Relaxed structures from a DFT study of interstitial K in Si2ON2 (Cmc21)

They can include metastable forms and reference structures, such as a clean host or a free molecule. Learned potentials proposed many of the starting structures, and made any amorphous part.

A periodic cell (KN32O16Si32, charge -5), relaxed in HSE06:
81
Lattice="8.8846 -5.5009 0 -8.8846 -5.5009 0 0 -5.5009 -9.712" pbc="T T T"
Si -7.255 -10.33 -9.692
Si -1.605 -10.327 -9.69
O 0.035 -15.507 -9.506
O 4.453 -12.728 -9.52
O -0.01 -10.001 -9.512
N -2.479 -14.472 -9.007
N 2.464 -14.482 -8.957
N -6.844 -11.809 -8.958
N -2.017 -11.803 -8.954
N 1.987 -11.722 -8.963
N 6.918 -11.719 -8.961
N -2.439 -8.977 -8.954
N 2.505 -8.976 -9.013
Si 3.312 -9.049 -7.452
Si 5.595 -9.036 -7.444
Si -1.555 -11.949 -7.329
Si 1.64 -11.763 -7.279
K -4.429 -11.577 -7.306
Si -6.058 -9.064 -7.291
Si -2.801 -9.061 -7.289
Si 1.581 -6.454 -7.331
Si -1.619 -6.258 -7.277
O 0.047 -12.057 -7.079
O -4.43 -9.167 -7.08
O -0.024 -6.552 -7.076
N -6.839 -10.404 -6.562
N -2.017 -10.398 -6.557
N -2.453 -13.143 -6.534
N 2.423 -13.104 -6.517
N 2.152 -10.334 -6.527
N 6.747 -10.33 -6.526
N -2.4 -7.599 -6.514
N 2.484 -7.65 -6.54
O 4.462 -8.684 -5.414
Si -1.575 -10.304 -4.888
Si 1.633 -10.197 -4.912
Si 3.126 -7.613 -4.927
Si 5.79 -7.606 -4.922
Si -6.036 -7.486 -4.856
Si -2.829 -7.483 -4.854
Si 1.598 -4.81 -4.893
Si -1.612 -4.693 -4.911
O 0.015 -9.971 -4.768
O 0.008 -4.476 -4.778
O -4.433 -7.236 -4.68
O 4.454 -6.645 -4.463
N -1.933 -11.793 -4.14
N 1.988 -11.711 -4.105
N -6.442 -9.001 -4.137
N -2.421 -8.996 -4.133
N 1.954 -6.298 -4.145
N -1.971 -6.205 -4.103
N 2.361 -8.938 -4.021
N 6.556 -8.932 -4.015
Si -2.865 -9.149 -2.458
Si 1.57 -6.393 -2.493
Si 7.336 -6.389 -2.489
Si 2.886 -3.651 -2.462
O -4.432 -9.584 -2.422
Si 2.848 -9.127 -2.424
Si -7.25 -6.407 -2.425
Si -1.614 -6.404 -2.424
Si -2.822 -3.623 -2.421
O 4.455 -9.337 -2.274
O 0.036 -12.188 -2.218
O -0.015 -6.688 -2.223
N -1.926 -10.39 -1.701
N 1.99 -10.397 -1.659
N -6.327 -7.648 -1.745
N -2.535 -7.646 -1.741
N 2.459 -7.626 -1.657
N 6.447 -7.623 -1.655
N -1.966 -4.894 -1.656
N 1.947 -4.893 -1.706
O -4.431 -6.15 -0.251
Si -5.536 -7.523 -0.08
Si -3.328 -7.525 -0.074
Si 2.856 -7.477 -0.007
Si 1.608 -4.688 -0.011
Si 7.3 -4.685 -0.007
Si -2.834 -1.974 -0.005

A periodic cell (KN32O16Si32, charge -4, net moment 1 μB), relaxed in HSE06:
81
Lattice="8.8846 -5.5009 0 -8.8846 -5.5009 0 0 -5.5009 -9.712" pbc="T T T"
Si -7.262 -10.314 -9.697
Si -1.6 -10.313 -9.696
O 0.032 -15.502 -9.491
O 4.454 -12.717 -9.517
O -0.008 -9.999 -9.496
N -2.504 -14.473 -9.006
N 2.467 -14.479 -8.958
N -6.833 -11.799 -8.96
N -2.029 -11.796 -8.958
N 1.995 -11.718 -8.963
N 6.911 -11.715 -8.962
N -2.442 -8.976 -8.957
N 2.527 -8.976 -9.01
Si 3.263 -9.075 -7.412
Si 5.642 -9.068 -7.406
Si -1.553 -11.94 -7.33
Si 1.646 -11.773 -7.286
K -4.43 -11.578 -7.314
Si -6.057 -9.063 -7.293
Si -2.804 -9.062 -7.292
Si 1.577 -6.442 -7.33
Si -1.623 -6.269 -7.285
O 0.049 -12.042 -7.08
O -4.43 -9.176 -7.08
O -0.026 -6.539 -7.077
N -2.468 -13.143 -6.552
N -6.833 -10.407 -6.562
N -2.026 -10.404 -6.559
N 2.495 -7.647 -6.555
N 2.421 -13.106 -6.515
N 2.188 -10.341 -6.53
N 6.716 -10.338 -6.529
N -2.399 -7.603 -6.514
O 4.459 -8.688 -5.417
Si -1.569 -10.308 -4.891
Si 1.644 -10.201 -4.906
Si 3.121 -7.609 -4.922
Si 5.792 -7.604 -4.919
Si -6.033 -7.492 -4.854
Si -2.83 -7.49 -4.853
Si 1.593 -4.811 -4.893
Si -1.621 -4.698 -4.905
O 0.025 -9.981 -4.8
O -0.001 -4.482 -4.803
O -4.431 -7.245 -4.68
O 4.454 -6.645 -4.479
N -1.928 -11.799 -4.145
N 1.997 -11.714 -4.103
N -6.442 -9.005 -4.131
N -2.42 -9.002 -4.129
N 1.951 -6.302 -4.148
N -1.976 -6.211 -4.103
N 2.362 -8.938 -4.021
N 6.551 -8.934 -4.019
Si -2.858 -9.158 -2.457
Si 1.562 -6.398 -2.494
Si 7.345 -6.396 -2.491
Si 2.88 -3.658 -2.458
O -4.431 -9.565 -2.356
Si 2.849 -9.126 -2.422
Si -7.245 -6.41 -2.423
Si -1.618 -6.408 -2.422
Si -2.824 -3.623 -2.421
O 4.455 -9.336 -2.273
O 0.045 -12.201 -2.221
O -0.023 -6.701 -2.224
N -1.914 -10.392 -1.702
N 1.987 -10.397 -1.659
N -6.315 -7.652 -1.728
N -2.546 -7.65 -1.726
N 2.457 -7.626 -1.659
N 6.45 -7.624 -1.657
N -1.964 -4.895 -1.658
N 1.937 -4.893 -1.704
O -4.43 -6.147 -0.318
Si -5.567 -7.467 -0.071
Si -3.295 -7.467 -0.069
Si 2.86 -7.475 -0.012
Si 1.609 -4.685 -0.01
Si 7.298 -4.682 -0.007
Si -2.837 -1.972 -0.011

A periodic cell (KN32O16Si32, charge +1), relaxed in DD-RSH-CAM:
81
Lattice="8.8846 -5.5009 0 -8.8846 -5.5009 0 0 -5.5009 -9.712" pbc="T T T"
K 0.001 -13.108 -9.704
O -0.001 -15.525 -9.523
O -4.476 -12.697 -9.531
O 4.477 -12.703 -9.524
O 0.002 -10.043 -9.54
N -2.413 -14.399 -8.955
N 2.41 -14.399 -8.954
N -6.88 -11.676 -8.929
N -2.051 -11.652 -8.938
N 2.053 -11.652 -8.937
N 6.88 -11.677 -8.93
N -2.421 -8.908 -8.937
N 2.424 -8.907 -8.936
Si -1.604 -11.785 -7.275
Si 1.604 -11.785 -7.275
Si -6.031 -9.052 -7.29
Si 6.031 -9.053 -7.29
Si -2.869 -9.049 -7.285
Si 2.869 -9.048 -7.283
Si -1.577 -6.311 -7.274
Si 1.577 -6.311 -7.274
O 0 -12.055 -7.196
O -4.451 -9.308 -7.129
O 4.451 -9.308 -7.126
O 0 -6.578 -7.093
N -2.446 -13.065 -6.517
N 2.447 -13.064 -6.516
N -6.91 -10.309 -6.526
N -1.992 -10.306 -6.509
N 1.991 -10.306 -6.509
N 6.91 -10.309 -6.526
N -2.465 -7.565 -6.514
N 2.465 -7.564 -6.514
Si -1.578 -10.159 -4.851
Si 1.576 -10.159 -4.85
Si -6.023 -7.414 -4.857
Si -2.876 -7.417 -4.859
Si 2.876 -7.417 -4.859
Si 6.024 -7.415 -4.857
Si -1.576 -4.659 -4.865
Si 1.577 -4.658 -4.864
O -0.001 -9.9 -4.661
O -4.449 -7.158 -4.658
O 4.449 -7.16 -4.659
O 0 -4.417 -4.651
N -1.982 -11.655 -4.095
N 1.981 -11.654 -4.095
N -6.427 -8.905 -4.094
N -2.455 -8.9 -4.083
N 2.454 -8.9 -4.082
N 6.427 -8.906 -4.095
N -2.001 -6.149 -4.104
N 2.003 -6.148 -4.104
Si -1.594 -6.279 -2.459
Si 1.597 -6.278 -2.46
Si -2.861 -9.048 -2.428
Si 2.861 -9.049 -2.428
Si -7.314 -6.305 -2.441
Si 7.31 -6.305 -2.44
Si -2.87 -3.544 -2.439
Si 2.87 -3.542 -2.438
O 0.001 -6.525 -2.271
O -0.002 -12.05 -2.23
O -4.437 -9.274 -2.216
O 4.437 -9.281 -2.217
N -1.992 -10.318 -1.663
N 1.989 -10.318 -1.663
N -6.451 -7.567 -1.666
N 6.447 -7.568 -1.666
N -2.004 -4.811 -1.665
N 2.006 -4.811 -1.665
N -2.419 -7.56 -1.647
N 2.422 -7.559 -1.647
Si -2.919 -7.42 -0.006
Si 2.919 -7.42 -0.005
Si -7.282 -4.723 -0.003
Si -1.597 -4.673 -0.008
Si 1.6 -4.673 -0.007
Si 7.28 -4.724 -0.003
Si -2.833 -1.938 -0.009
Si 2.833 -1.937 -0.01

A periodic cell (KN32O16Si32, net moment 1 μB), relaxed in DD-RSH-CAM:
81
Lattice="8.8846 -5.5009 0 -8.8846 -5.5009 0 0 -5.5009 -9.712" pbc="T T T"
Si -7.297 -10.228 -9.706
Si -1.564 -10.228 -9.708
O 0.009 -15.485 -9.51
O 4.453 -12.726 -9.523
O 0.014 -9.983 -9.513
N -2.493 -14.475 -8.976
N 2.008 -11.705 -8.957
N 6.899 -11.704 -8.956
N 2.516 -8.977 -8.976
N 2.461 -14.454 -8.946
N -6.855 -11.72 -8.93
N -2.004 -11.719 -8.93
N -2.438 -8.954 -8.947
Si -1.531 -11.868 -7.281
Si 1.605 -11.791 -7.292
K -4.432 -11.625 -7.324
Si 3.027 -9.082 -7.309
Si 5.886 -9.086 -7.308
Si -6.04 -9.029 -7.283
Si -2.822 -9.029 -7.284
Si 1.554 -6.367 -7.281
Si -1.582 -6.292 -7.292
O 0.031 -12.082 -7.1
O -4.431 -9.202 -7.092
O -0.008 -6.583 -7.101
O 4.456 -9.759 -6.84
N 1.973 -10.302 -6.553
N 6.939 -10.302 -6.552
N -2.411 -13.12 -6.498
N 2.438 -13.072 -6.508
N -6.838 -10.366 -6.528
N -2.024 -10.366 -6.529
N -2.415 -7.572 -6.508
N 2.431 -7.619 -6.496
Si -1.582 -10.21 -4.865
Si 1.579 -10.198 -4.896
Si -6.01 -7.439 -4.856
Si -2.851 -7.438 -4.856
Si -1.553 -4.699 -4.895
Si 1.607 -4.708 -4.864
Si 2.854 -7.485 -4.847
Si 6.054 -7.485 -4.847
O -0.006 -9.958 -4.687
O -4.43 -7.188 -4.667
O 4.454 -7.222 -4.73
O 0.031 -4.457 -4.684
N -1.998 -11.695 -4.091
N 1.988 -11.685 -4.1
N 2.448 -8.958 -4.077
N 6.461 -8.958 -4.078
N -6.404 -8.945 -4.105
N -2.456 -8.946 -4.107
N -1.964 -6.184 -4.1
N 2.023 -6.194 -4.09
Si -2.849 -9.096 -2.443
Si 2.872 -9.111 -2.425
Si -7.311 -6.343 -2.445
Si -1.55 -6.344 -2.444
Si 1.602 -6.346 -2.437
Si 7.306 -6.346 -2.436
Si -2.85 -3.609 -2.427
Si 2.872 -3.595 -2.441
O -0.003 -12.095 -2.249
O 4.454 -9.363 -2.242
O -4.431 -9.323 -2.236
O 0.026 -6.594 -2.249
N -1.983 -10.363 -1.673
N 1.997 -10.369 -1.651
N -6.467 -7.621 -1.68
N -2.393 -7.623 -1.681
N 2.47 -7.614 -1.667
N 6.437 -7.614 -1.667
N -1.975 -4.868 -1.653
N 2.006 -4.863 -1.674
Si -2.858 -7.486 -0.038
Si 2.876 -7.463 -0.011
O -4.429 -7.102 -0.023
Si 1.6 -4.715 -0.012
Si 7.307 -4.715 -0.011
Si -2.853 -1.962 -0.011
Si 2.883 -1.987 -0.036

A periodic cell (KN32O16Si32, charge -1), relaxed in DD-RSH-CAM:
81
Lattice="8.8846 -5.5009 0 -8.8846 -5.5009 0 0 -5.5009 -9.712" pbc="T T T"
Si 2.873 -12.95 -9.71
Si -7.322 -10.208 -9.694
Si -1.539 -10.21 -9.693
Si 1.634 -10.182 -9.696
Si 7.274 -10.18 -9.695
Si -2.847 -7.449 -9.708
O -4.432 -12.621 -9.599
O -0.015 -15.449 -9.513
O 4.455 -12.778 -9.547
O 0.038 -9.954 -9.514
N -2.514 -14.446 -8.953
N 2.533 -8.944 -8.954
N 2.44 -14.438 -8.935
N -6.891 -11.7 -8.924
N -1.974 -11.7 -8.922
N 2.016 -11.688 -8.949
N 6.896 -11.688 -8.948
N -2.414 -8.937 -8.935
O 4.449 -10.427 -7.715
Si -1.509 -11.886 -7.26
Si 1.658 -11.776 -7.274
Si 3.288 -9.251 -7.343
Si 5.612 -9.254 -7.343
Si -6.039 -9.045 -7.279
Si -2.818 -9.044 -7.278
Si 1.534 -6.384 -7.26
Si -1.634 -6.273 -7.272
K -4.43 -11.694 -7.244
O 0.073 -12 -7.093
O -4.429 -9.249 -7.118
O -0.048 -6.49 -7.081
N -2.374 -13.119 -6.502
N 2.449 -13.088 -6.497
N -6.846 -10.36 -6.52
N -2.01 -10.358 -6.519
N 2.107 -10.323 -6.506
N 6.794 -10.323 -6.506
N -2.423 -7.587 -6.497
N 2.398 -7.621 -6.505
Si -1.562 -10.204 -4.863
Si 1.618 -10.179 -4.893
Si 2.85 -7.471 -4.885
Si 6.059 -7.47 -4.884
Si -1.596 -4.677 -4.894
Si 1.586 -4.703 -4.864
Si -6.014 -7.436 -4.846
Si -2.845 -7.435 -4.846
O 0.023 -9.954 -4.71
O -4.43 -7.205 -4.654
O 4.454 -7.182 -4.721
O 0.001 -4.45 -4.716
N -1.99 -11.682 -4.08
N 2.005 -11.67 -4.081
N -6.431 -8.934 -4.09
N -2.429 -8.933 -4.089
N 2.462 -8.934 -4.064
N 6.447 -8.934 -4.063
N -1.979 -6.168 -4.081
N 2.011 -6.183 -4.083
Si -2.846 -9.078 -2.43
Si 2.872 -9.082 -2.414
Si -7.301 -6.322 -2.431
Si -1.561 -6.322 -2.43
Si 1.598 -6.325 -2.429
Si 7.309 -6.325 -2.428
Si -2.848 -3.58 -2.414
Si 2.868 -3.578 -2.43
O 0.005 -12.072 -2.24
O -4.431 -9.306 -2.249
O 4.454 -9.337 -2.217
O 0.018 -6.572 -2.239
N -1.985 -10.343 -1.659
N -6.443 -7.593 -1.666
N -2.42 -7.593 -1.666
N 2.458 -7.593 -1.653
N 6.451 -7.593 -1.652
N 2.008 -4.843 -1.661
N 1.995 -10.344 -1.64
N -1.972 -4.842 -1.639
Si -2.842 -7.47 -0.007
Si 2.863 -1.969 -0.007

A periodic cell (KN32O16Si32, charge -2, net moment 1 μB), relaxed in DD-RSH-CAM:
81
Lattice="8.8846 -5.5009 0 -8.8846 -5.5009 0 0 -5.5009 -9.712" pbc="T T T"
Si 2.895 -12.962 -9.71
Si -7.303 -10.233 -9.705
O 0.044 -10.012 -9.678
O -0.008 -15.43 -9.582
O 4.491 -12.759 -9.557
O -4.436 -12.301 -9.244
N -1.952 -11.784 -9.03
N -6.904 -11.724 -8.987
N 6.936 -11.698 -9.001
N -2.385 -8.973 -8.998
N -2.449 -14.444 -8.942
N 2.451 -14.441 -8.947
N 2.056 -11.691 -8.924
N 2.33 -8.889 -8.852
Si -1.572 -11.878 -7.378
Si 1.598 -11.848 -7.28
Si -5.992 -9.081 -7.297
Si -2.817 -9.098 -7.34
Si 2.848 -9.078 -7.27
Si 6.02 -9.094 -7.315
Si -1.532 -6.335 -7.344
Si 1.627 -6.342 -7.338
O 0.015 -12.101 -7.13
O -4.402 -9.292 -7.146
O 4.439 -9.341 -7.088
O 0.039 -6.554 -7.098
N -1.971 -10.383 -6.586
N 6.913 -10.361 -6.553
N -2.384 -7.61 -6.587
N -2.426 -13.119 -6.537
N 2.443 -13.116 -6.507
N -6.816 -10.369 -6.533
N 1.999 -10.36 -6.501
N 2.465 -7.591 -6.496
Si -1.596 -10.201 -4.916
Si 1.571 -10.21 -4.858
Si -2.845 -7.453 -4.929
Si 2.884 -7.456 -4.855
Si 6.061 -7.474 -4.886
O -4.405 -7.059 -4.869
Si -1.514 -4.743 -4.91
Si 1.714 -4.685 -4.865
Si -5.971 -7.46 -4.841
O -0.012 -9.953 -4.696
O 4.479 -7.289 -4.664
O 0.08 -4.465 -4.725
N -2.503 -8.954 -4.202
N -1.983 -11.693 -4.131
N 2.005 -11.685 -4.089
N 6.52 -8.963 -4.11
N -6.318 -8.943 -4.073
N 2.43 -8.933 -4.089
N -1.921 -6.223 -4.138
N 2.066 -6.177 -4.081
Si -3.21 -9.096 -2.575
Si -1.567 -6.396 -2.452
Si 7.259 -6.232 -2.453
Si -2.865 -3.603 -2.468
Si 2.855 -9.057 -2.437
Si -7.266 -6.278 -2.418
Si 1.688 -6.254 -2.408
K 0.159 -3.381 -2.412
O -0.015 -11.922 -2.275
O 4.445 -9.307 -2.299
O 0.063 -6.441 -2.265
Si 3.421 -3.479 -2.322
N -2.097 -10.298 -1.694
N 2.008 -10.298 -1.658
N -6.468 -7.551 -1.679
N -2.493 -7.621 -1.735
N 2.474 -7.58 -1.655
N 6.499 -7.616 -1.708
N -2.003 -4.872 -1.707
N 2.213 -4.815 -1.628
O 4.258 -3.201 -0.732
Si -3.097 -7.566 -0.111
Si 7.282 -4.664 -0.066
Si 3.057 -2.049 -0.063
Si -1.562 -4.801 -0.036
Si 1.678 -4.695 -0.002
Si -2.807 -1.975 -0.04

A periodic cell (KN32O16Si32, charge -3), relaxed in DD-RSH-CAM:
81
Lattice="8.8846 -5.5009 0 -8.8846 -5.5009 0 0 -5.5009 -9.712" pbc="T T T"
Si 2.879 -12.962 -9.674
Si -7.311 -10.215 -9.661
Si 1.652 -10.249 -9.692
O -0.029 -15.405 -9.553
O 0.011 -10.004 -9.581
O 4.484 -12.734 -9.539
O -4.475 -12.305 -9.16
N -1.973 -11.809 -9.05
N -2.525 -14.471 -8.981
N -6.927 -11.717 -8.959
N 6.957 -11.711 -9.043
N -2.431 -8.995 -9.04
N 2.459 -14.445 -8.894
N 2.039 -11.722 -8.854
N 2.375 -8.931 -8.853
Si -1.565 -11.895 -7.404
Si -2.812 -9.109 -7.37
Si -1.5 -6.335 -7.385
Si 2.841 -9.101 -7.256
Si 6.001 -9.104 -7.334
Si 1.65 -6.334 -7.308
Si 1.618 -11.899 -7.202
Si -5.989 -9.049 -7.219
O 0.009 -12.127 -7.099
O 4.435 -9.355 -7.056
O -4.386 -9.292 -7.119
O 0.059 -6.531 -7.091
N -2.44 -13.128 -6.56
N -1.958 -10.393 -6.617
N 6.922 -10.364 -6.589
N -2.29 -7.642 -6.648
N -6.79 -10.384 -6.495
N 1.994 -10.369 -6.479
N 2.458 -7.611 -6.481
N -6.425 -7.624 -6.405
O -4.306 -6.958 -5.179
Si -1.572 -10.198 -4.957
Si -2.792 -7.423 -5.014
Si 6.04 -7.474 -4.912
Si -1.514 -4.736 -4.937
Si 1.589 -10.227 -4.837
Si 2.865 -7.468 -4.835
Si 1.706 -4.714 -4.832
O -0.001 -9.961 -4.696
O 4.465 -7.269 -4.665
O 0.068 -4.457 -4.735
Si -5.781 -7.441 -4.621
N -2.011 -11.68 -4.158
N -2.436 -8.916 -4.25
N -1.9 -6.214 -4.167
N -6.34 -8.986 -4.064
N 6.497 -8.964 -4.135
N 2.447 -8.948 -4.067
N 2.026 -6.219 -4.056
N 2.007 -11.664 -4.043
Si -3.091 -9.082 -2.616
Si -5.324 -8.493 -2.553
Si -1.557 -6.407 -2.48
Si 7.24 -6.251 -2.485
Si -2.866 -3.623 -2.484
Si 2.857 -9.078 -2.41
Si -7.305 -6.251 -2.393
Si 1.659 -6.294 -2.36
K 0.209 -3.398 -2.399
O -0.053 -11.921 -2.295
O 4.45 -9.365 -2.279
O 0.035 -6.577 -2.279
N -2.482 -7.62 -1.758
N -2.093 -10.309 -1.724
N 6.46 -7.616 -1.735
N -1.97 -4.876 -1.731
N 1.969 -10.281 -1.62
N 2.489 -7.618 -1.625
N -6.603 -7.538 -1.607
N 2.093 -4.926 -1.557
O -4.625 -8.509 -0.849
Si -3.192 -7.581 -0.153
Si 7.27 -4.662 -0.082
Si -2.828 -1.984 -0.056
Si -1.569 -4.823 -0.041
Si 3.007 -2.038 -0.041

A periodic cell (KN32O16Si32, charge -4, net moment 1 μB), relaxed in DD-RSH-CAM:
81
Lattice="8.8846 -5.5009 0 -8.8846 -5.5009 0 0 -5.5009 -9.712" pbc="T T T"
Si -7.265 -10.316 -9.698
Si -1.596 -10.314 -9.698
O 4.454 -12.775 -9.555
O 0.027 -15.551 -9.527
O -0.003 -10.048 -9.532
N -2.477 -14.47 -8.994
N 2.023 -11.715 -8.952
N 6.884 -11.713 -8.951
N 2.499 -8.972 -8.995
N 2.439 -14.474 -8.949
N -6.816 -11.782 -8.944
N -2.046 -11.78 -8.943
N -2.415 -8.971 -8.947
Si 3.243 -9.07 -7.41
Si 5.662 -9.064 -7.407
Si -1.554 -11.93 -7.324
Si 1.642 -11.774 -7.284
K -4.43 -11.571 -7.317
Si -6.057 -9.061 -7.292
Si -2.804 -9.059 -7.291
Si 1.578 -6.432 -7.324
Si -1.619 -6.271 -7.284
O 0.047 -12.016 -7.11
O -4.431 -9.165 -7.118
O -0.023 -6.515 -7.107
N -2.466 -13.137 -6.545
N 2.41 -13.11 -6.509
N -6.827 -10.402 -6.549
N -2.032 -10.399 -6.548
N 2.181 -10.344 -6.521
N 6.725 -10.342 -6.521
N -2.388 -7.607 -6.508
N 2.492 -7.64 -6.547
O 4.458 -8.669 -5.417
Si -1.56 -10.313 -4.884
Si 1.648 -10.209 -4.896
Si 3.128 -7.617 -4.92
Si 5.784 -7.614 -4.918
Si -6.032 -7.503 -4.852
Si -2.831 -7.501 -4.852
Si 1.584 -4.815 -4.886
Si -1.625 -4.706 -4.896
O 0.034 -10.027 -4.8
O -0.01 -4.528 -4.803
O -4.431 -7.309 -4.709
O 4.454 -6.67 -4.481
N -1.939 -11.793 -4.135
N 2.03 -11.714 -4.094
N -6.473 -8.999 -4.12
N -2.388 -8.997 -4.119
N 1.962 -6.295 -4.137
N -2.008 -6.211 -4.094
N 2.363 -8.941 -4.021
N 6.549 -8.939 -4.018
Si -2.855 -9.148 -2.457
Si 1.561 -6.388 -2.491
Si 7.346 -6.386 -2.489
Si 2.878 -3.649 -2.458
O -4.431 -9.499 -2.402
Si 2.852 -9.115 -2.421
Si -7.241 -6.396 -2.421
Si -1.621 -6.396 -2.421
Si -2.828 -3.613 -2.421
O 0.049 -12.138 -2.25
O 4.455 -9.282 -2.276
O -0.026 -6.638 -2.252
N -1.95 -10.398 -1.69
N 2.014 -10.395 -1.652
N -6.344 -7.655 -1.718
N -2.518 -7.653 -1.717
N 2.426 -7.63 -1.651
N -1.991 -4.893 -1.652
N 1.973 -4.899 -1.692
N 6.481 -7.629 -1.65
O -4.43 -6.199 -0.329
Si -5.578 -7.472 -0.071
Si -3.284 -7.472 -0.069
Si 2.858 -7.483 -0.012
Si 1.612 -4.695 -0.008
Si 7.295 -4.693 -0.006
Si -2.835 -1.981 -0.011

A periodic cell (KN32O16Si32, charge -5), relaxed in DD-RSH-CAM:
81
Lattice="8.8846 -5.5009 0 -8.8846 -5.5009 0 0 -5.5009 -9.712" pbc="T T T"
Si -7.26 -10.331 -9.692
Si -1.6 -10.329 -9.691
O 4.454 -12.787 -9.559
O 0.029 -15.554 -9.542
O -0.005 -10.049 -9.546
N -2.449 -14.467 -8.993
N 2.016 -11.719 -8.951
N 2.476 -8.969 -8.997
N 2.437 -14.476 -8.946
N -6.828 -11.791 -8.942
N -2.033 -11.787 -8.939
N 6.89 -11.718 -8.95
N -2.412 -8.973 -8.944
Si 3.302 -9.04 -7.452
Si 5.605 -9.028 -7.448
Si -1.556 -11.938 -7.324
Si 1.639 -11.762 -7.276
K -4.43 -11.569 -7.32
Si -6.058 -9.061 -7.289
Si -2.802 -9.059 -7.287
Si 1.581 -6.442 -7.326
Si -1.617 -6.258 -7.274
O 0.046 -12.026 -7.107
O -4.43 -9.157 -7.118
O -0.022 -6.524 -7.105
N -2.452 -13.137 -6.531
N 2.41 -13.108 -6.51
N -6.831 -10.4 -6.549
N -2.028 -10.395 -6.545
N 2.153 -10.339 -6.516
N 6.75 -10.335 -6.516
N -2.388 -7.604 -6.508
N 2.482 -7.642 -6.536
O 4.46 -8.66 -5.423
Si -1.565 -10.309 -4.882
Si 1.64 -10.207 -4.904
Si 3.13 -7.62 -4.928
Si 5.784 -7.615 -4.924
Si -6.035 -7.497 -4.854
Si -2.829 -7.495 -4.853
Si 1.588 -4.812 -4.885
Si -1.619 -4.704 -4.904
O 0.026 -10.021 -4.774
O -0.003 -4.523 -4.781
O -4.432 -7.302 -4.708
O 4.454 -6.677 -4.467
N -1.944 -11.786 -4.129
N 2.025 -11.71 -4.094
N -6.477 -8.993 -4.125
N -2.385 -8.99 -4.122
N 1.966 -6.289 -4.132
N -2.005 -6.206 -4.093
N 2.365 -8.943 -4.019
N 6.55 -8.939 -4.016
O -4.432 -9.519 -2.481
Si -2.864 -9.139 -2.459
Si 1.569 -6.381 -2.488
Si 7.338 -6.378 -2.485
Si 2.885 -3.641 -2.462
Si 2.85 -9.116 -2.422
Si -7.244 -6.394 -2.423
Si -1.619 -6.393 -2.422
Si -2.825 -3.613 -2.42
O 4.455 -9.282 -2.277
O -0.02 -6.624 -2.252
O 0.042 -12.124 -2.249
N -1.963 -10.395 -1.688
N 2.017 -10.395 -1.65
N -6.352 -7.65 -1.732
N -2.511 -7.648 -1.73
N 1.984 -4.896 -1.691
N 2.427 -7.63 -1.648
N 6.48 -7.628 -1.647
N -1.994 -4.892 -1.648
O -4.431 -6.209 -0.252
Si -5.541 -7.537 -0.078
Si -3.322 -7.539 -0.073
Si 2.854 -7.484 -0.007
Si 1.613 -4.697 -0.007
Si 7.295 -4.696 -0.004
Si -2.832 -1.982 -0.005

A periodic cell (KN32O16Si32, net moment 1 μB), relaxed in DD-RSH-CAM:
81
Lattice="8.8846 -5.5009 0 -8.8846 -5.5009 0 0 -5.5009 -9.712" pbc="T T T"
Si -1.626 -10.231 -9.702
Si 7.286 -10.239 -9.676
Si -2.823 -7.457 -9.702
O 0.013 -15.538 -9.528
O 4.483 -12.698 -9.517
O -0.015 -10.046 -9.522
O -4.493 -12.556 -9.405
N 2.416 -14.394 -8.964
N -2.077 -11.71 -8.955
N -2.306 -14.405 -8.871
N -6.918 -11.688 -8.944
N 6.895 -11.706 -8.901
N 2.049 -11.646 -8.949
N -2.436 -8.936 -8.924
N 2.431 -8.908 -8.948
Si -1.628 -11.798 -7.302
Si 1.59 -11.771 -7.287
Si -2.874 -9.069 -7.268
Si -6.038 -9.045 -7.297
Si 2.884 -9.036 -7.295
Si 6.057 -9.046 -7.265
Si 1.566 -6.309 -7.285
O -0.007 -12.037 -7.197
Si -1.587 -6.331 -7.241
O -4.464 -9.303 -7.116
O 4.464 -9.289 -7.133
O -0.004 -6.579 -7.057
N -2.429 -13.069 -6.483
N 2.444 -13.049 -6.535
N -6.927 -10.301 -6.542
N -2.013 -10.326 -6.488
N 2 -10.293 -6.52
N 6.881 -10.334 -6.503
N -2.461 -7.592 -6.486
N 2.469 -7.553 -6.521
Si 1.577 -10.146 -4.861
Si -6.03 -7.404 -4.872
Si 2.886 -7.402 -4.868
Si -1.601 -4.663 -4.861
Si 1.552 -4.645 -4.884
Si -1.592 -10.15 -4.82
Si -2.868 -7.453 -4.818
Si 6.037 -7.405 -4.838
O 0.002 -9.904 -4.677
O -4.454 -7.184 -4.662
O 4.457 -7.154 -4.656
O -0.023 -4.429 -4.667
N -1.97 -11.656 -4.069
N 2.001 -11.632 -4.1
N -6.517 -8.863 -4.114
N 2.455 -8.884 -4.089
N 6.429 -8.9 -4.08
N -2.009 -6.143 -4.109
N 2.022 -6.123 -4.119
N -2.433 -8.903 -4.019
O -4.491 -9.41 -2.488
Si 1.62 -6.259 -2.472
Si -1.562 -6.243 -2.478
Si 2.851 -3.546 -2.479
Si 2.875 -9.036 -2.435
Si -7.287 -6.298 -2.443
Si 7.327 -6.292 -2.416
Si -2.851 -3.532 -2.423
Si -2.926 -9.034 -2.303
O 0.033 -6.499 -2.309
O 0.026 -12.054 -2.229
O 4.449 -9.266 -2.219
N 2.008 -10.307 -1.667
N -6.397 -7.559 -1.679
N -2.363 -7.505 -1.695
N 2.443 -7.542 -1.658
N -1.972 -4.785 -1.671
N 1.987 -4.79 -1.67
N -1.984 -10.331 -1.62
N 6.462 -7.561 -1.647
Si -3.018 -7.588 -0.103
K -0.033 -7.607 -0.021
Si 2.925 -7.412 -0.01
Si -7.279 -4.723 -0.007
Si 1.58 -4.664 -0.014
Si 2.861 -1.928 -0.005
